Relaxed structures: In4GaBi5

Biaxial strain was applied to In4GaBi5 in the (0001) plane. Positive strain is tensile. Indices refer to the conventional cell of the ordered crystal (R3m). On the cubic axes of the simpler crystal in which Ga and In aren't told apart, (0001) is of the type {111}. The atoms and the rest of the lattice relaxed, so that the only stress is the imposed one.

In4GaBi5 (R3m), +0.75% biaxial strain in the (0001) plane, relaxed in PBE:
{"group": "R3m", "cell": {"a": 4.828, "c": 58.372}, "sites": [["Bi", "3a", 0, 0, 0.0513], ["Bi", "3a", 0, 0, 0.2489], ["Bi", "3a", 0, 0, 0.4527], ["Bi", "3a", 0, 0, 0.6501], ["Bi", "3a", 0, 0, 0.8477], ["Ga", "3a", 0, 0, 0.7996], ["In", "3a", 0, 0, 0.0006], ["In", "3a", 0, 0, 0.1981], ["In", "3a", 0, 0, 0.4018], ["In", "3a", 0, 0, 0.5993]]}

In4GaBi5 (R3m), +1.5% biaxial strain in the (0001) plane, relaxed in PBE:
{"group": "R3m", "cell": {"a": 4.864, "c": 58.041}, "sites": [["Bi", "3a", 0, 0, 0.1521], ["Bi", "3a", 0, 0, 0.3498], ["Bi", "3a", 0, 0, 0.5472], ["Bi", "3a", 0, 0, 0.7509], ["Bi", "3a", 0, 0, 0.9486], ["Ga", "3a", 0, 0, 0.2004], ["In", "3a", 0, 0, 0.4009], ["In", "3a", 0, 0, 0.5984], ["In", "3a", 0, 0, 0.802], ["In", "3a", 0, 0, 0.9997]]}

In4GaBi5 (R3m), +2.25% biaxial strain in the (0001) plane, relaxed in PBE:
{"group": "R3m", "cell": {"a": 4.899, "c": 57.742}, "sites": [["Bi", "3a", 0, 0, 0.1519], ["Bi", "3a", 0, 0, 0.3496], ["Bi", "3a", 0, 0, 0.5471], ["Bi", "3a", 0, 0, 0.7507], ["Bi", "3a", 0, 0, 0.9485], ["Ga", "3a", 0, 0, 0.2005], ["In", "3a", 0, 0, 0.401], ["In", "3a", 0, 0, 0.5986], ["In", "3a", 0, 0, 0.8021], ["In", "3a", 0, 0, 0.9999]]}

In4GaBi5 (R3m), +2.25% biaxial strain in the (0001) plane, other dimensions held, relaxed in PBE:
{"group": "R3m", "cell": {"a": 4.899, "c": 58.687}, "sites": [["Bi", "3a", 0, 0, 0.1521], ["Bi", "3a", 0, 0, 0.3498], ["Bi", "3a", 0, 0, 0.5473], ["Bi", "3a", 0, 0, 0.7509], ["Bi", "3a", 0, 0, 0.9487], ["Ga", "3a", 0, 0, 0.2003], ["In", "3a", 0, 0, 0.4008], ["In", "3a", 0, 0, 0.5984], ["In", "3a", 0, 0, 0.8019], ["In", "3a", 0, 0, 0.9997]]}
